Relaxed structures: YZn3

The outermost plane of Zn on both faces of a (001) film of YZn3 was replaced by Li, Cd or Hg. The film has 16 atoms in its cell. They relaxed, at the in-plane lattice that an earlier step gave it.

A (001) film of YZn3, about 10 Å thick, relaxed in PBEsol:
16
Lattice="6.5659 0 0 0 4.3093 0 0 0 21.1512" pbc="T T F"
Y 1.759 3.232 6.574
Zn 3.812 1.077 6.723
Zn 6.287 1.077 7.251
Zn 4.823 3.232 7.504
Zn 1.857 1.077 8.499
Zn 0.237 3.232 9.212
Zn 2.773 3.232 9.468
Y 4.716 1.077 9.793
Y 1.433 1.077 11.358
Zn 6.056 3.232 11.683
Zn 3.52 3.232 11.939
Zn 5.14 1.077 12.652
Zn 1.54 3.232 13.648
Zn 3.004 1.077 13.9
Zn 0.529 1.077 14.428
Y 5.042 3.232 14.578

A (001) film of YZn3, about 10 Å thick, relaxed in r2SCAN:
16
Lattice="6.5659 0 0 0 4.3093 0 0 0 21.1512" pbc="T T F"
Y 1.755 3.232 6.505
Zn 3.818 1.077 6.676
Zn 6.285 1.077 7.212
Zn 4.831 3.232 7.462
Zn 1.84 1.077 8.484
Zn 0.242 3.232 9.196
Zn 2.77 3.232 9.445
Y 4.723 1.077 9.781
Y 1.44 1.077 11.37
Zn 6.053 3.232 11.706
Zn 3.525 3.232 11.955
Zn 5.122 1.077 12.668
Zn 1.548 3.232 13.69
Zn 3.002 1.077 13.939
Zn 0.535 1.077 14.475
Y 5.038 3.232 14.646

A (001) film of YZn3, about 10 Å thick, with Li for the outermost Zn, relaxed in PBEsol:
16
Lattice="6.5659 0 0 0 4.3093 0 0 0 21.0023" pbc="T T F"
Li 4.514 1.077 5.81
Y 1.231 3.232 6.672
Zn 4.514 3.232 7.465
Zn 2.797 1.077 7.835
Zn 6.232 1.077 7.835
Zn 2.619 3.232 9.243
Zn 6.409 3.232 9.243
Y 4.514 1.077 10.344
Y 1.231 1.077 10.658
Zn 3.126 3.232 11.759
Zn 5.902 3.232 11.759
Zn 2.949 1.077 13.167
Zn 6.08 1.077 13.167
Zn 1.231 3.232 13.537
Y 4.514 3.232 14.33
Li 1.231 1.077 15.193

A (001) film of YZn3, about 10 Å thick, with Li for the outermost Zn, relaxed in r2SCAN:
16
Lattice="6.5659 0 0 0 4.3093 0 0 0 21.0023" pbc="T T F"
Li 4.515 1.077 5.715
Y 1.231 3.232 6.632
Zn 4.514 3.232 7.384
Zn 2.859 1.077 7.793
Zn 6.17 1.077 7.794
Zn 2.65 3.232 9.215
Zn 6.377 3.232 9.215
Y 4.514 1.077 10.397
Y 1.231 1.077 10.605
Zn 3.094 3.232 11.787
Zn 5.933 3.232 11.787
Zn 2.887 1.077 13.208
Zn 6.142 1.077 13.209
Zn 1.231 3.232 13.618
Y 4.514 3.232 14.37
Li 1.232 1.077 15.287

A (001) film of YZn3, about 10 Å thick, with Cd for the outermost Zn, relaxed in PBEsol:
16
Lattice="6.5659 0 0 0 4.3093 0 0 0 21.0023" pbc="T T F"
Cd 4.432 1.077 6
Y 1.269 3.232 6.539
Zn 4.545 3.232 7.588
Zn 6.448 1.077 7.897
Zn 2.535 1.077 7.964
Zn 2.606 3.232 9.268
Zn 6.47 3.232 9.252
Y 4.524 1.077 10.198
Y 1.241 1.077 10.804
Zn 5.889 3.232 11.735
Zn 3.187 3.232 11.751
Zn 5.818 1.077 13.039
Zn 3.166 1.077 13.105
Zn 1.262 3.232 13.414
Y 4.552 3.232 14.463
Cd 1.15 1.077 15.002

A (001) film of YZn3, about 10 Å thick, with Hg for the outermost Zn, relaxed in PBEsol:
16
Lattice="6.5659 0 0 0 4.3093 0 0 0 21.0023" pbc="T T F"
Hg 3.816 1.077 6.111
Y 1.71 3.232 6.438
Zn 6.311 1.077 7.263
Zn 4.805 3.232 7.495
Zn 1.893 1.077 8.409
Zn 0.248 3.232 9.164
Zn 2.788 3.232 9.346
Y 4.693 1.077 9.753
Y 1.41 1.077 11.25
Zn 6.071 3.232 11.657
Zn 3.531 3.232 11.838
Zn 5.176 1.077 12.593
Zn 1.522 3.232 13.508
Zn 3.028 1.077 13.739
Y 4.993 3.232 14.564
Hg 0.533 1.077 14.891

A (001) film of YZn3, about 10 Å thick, with Hg for the outermost Zn, relaxed in r2SCAN:
16
Lattice="6.5659 0 0 0 4.3093 0 0 0 21.0023" pbc="T T F"
Hg 3.84 1.077 5.968
Y 1.738 3.232 6.378
Zn 6.305 1.077 7.2
Zn 4.819 3.232 7.437
Zn 1.831 1.077 8.414
Zn 0.248 3.232 9.155
Zn 2.784 3.232 9.311
Y 4.699 1.077 9.72
Y 1.416 1.077 11.282
Zn 6.067 3.232 11.691
Zn 3.531 3.232 11.847
Zn 5.114 1.077 12.589
Zn 1.536 3.232 13.565
Zn 3.022 1.077 13.802
Y 5.021 3.232 14.624
Hg 0.557 1.077 15.034
